Hexagonal ScSbSe2Te2 from first principles

ScSbSe2Te2 was derived from ScVSe2Te2 (P-6m2; itself made from MoSe2 by substitution) by replacing V by P, then replacing P by Sb.

Structure relaxed by PBE+D3(BJ) in the program VASP.

Computing times, on virtual CPUs of a shared server
Method | k-points | One run
PBE+D3(BJ) (VASP) | 12×12×3 | not given
rSCAN (GPAW) | 12×12×3 | 21 min on 4 CPUs
One run is the wall time to compute the 6-atom cell from scratch, at fixed geometry with those k-points, plus any analysis of its bands, orbitals and charges, which differs between methods.

A machine-learned potential finds that this structure, once disturbed, distorts and gains at least 31 meV per atom. The density of states is a broadened average over interpolated bands, and can be 20% or more from the value at the Fermi level itself.

Hexagonal, P-6m2 (No. 187), with a = 3.875 Å, c = 12.320 Å
Sc 1f (2/3, 1/3, 1/2)
Sb 1c (1/3, 2/3, 0)
Se 2h (1/3, 2/3, 0.3774)
Te 2i (2/3, 1/3, 0.1658)

Property | PBE+D3(BJ)
Formation energy (eV/atom) | −0.550
Volume per atom (Å³) | 26.70
Density of states at E_F (states/eV per atom) | 0.64

It has no band gap in PBE+D3(BJ), and the states at the Fermi level are mainly Te p and Se p. Local-orbital rev-vdW-DF2 in the program CP2K disagrees on the volume per atom, giving 28.61 Å³.